Crystal record: CdZrF6 (R-3m)

The starting structure is that of BiF3 (Fm-3m), with Bi replaced by equal parts of Cd and Zr in one ordered arrangement.

The geometry is from PBEsol (Quantum ESPRESSO, 45 Ry cutoff) under symmetry constraints. Values from the machine-learned potential SevenNet-l3i5 follow a separate relaxation.

Computing times, on virtual CPUs of a shared server
Method | k-points | One run
PBEsol (Quantum ESPRESSO) | 7×7×7 | 96 s on 2 CPUs
SevenNet-l3i5 | n/a | under 1 s on 1 CPU
One run is the wall time to compute the 8-atom cell from scratch, at fixed geometry with those k-points, plus any analysis of its bands, orbitals and charges, which differs between methods.

A machine-learned potential finds that this structure, once disturbed, distorts and gains at least 479 meV per atom.

data_CdZrF6
_symmetry_space_group_name_H-M 'R-3m'
_symmetry_Int_Tables_number 166
_cell_length_a 3.808
_cell_length_b 3.808
_cell_length_c 18.872
_cell_angle_alpha 90
_cell_angle_beta 90
_cell_angle_gamma 120
loop_
_atom_site_label
_atom_site_fract_x
_atom_site_fract_y
_atom_site_fract_z
F1 0 0 0.3822
F2 0 0 0.2353
F3 0 0 0.1222
Zr1 0 0 0.5
Cd1 0 0 0

Property | Method and value
Band gap (eV) | PBEsol gives 4.30
Formation energy (eV/atom) | PBEsol gives −2.677, SevenNet-l3i5 gives −2.700
Volume per atom (Å³) | PBEsol gives 9.88, SevenNet-l3i5 gives 10.09
Harmonic-mean electron mass (m_e) | PBEsol gives 0.532

In PBEsol the gap is indirect; the valence edge is mainly F p.

At 0 K, SevenNet-l3i5 finds it unstable, with imaginary vibration at the zone centre (down to 143i cm⁻¹).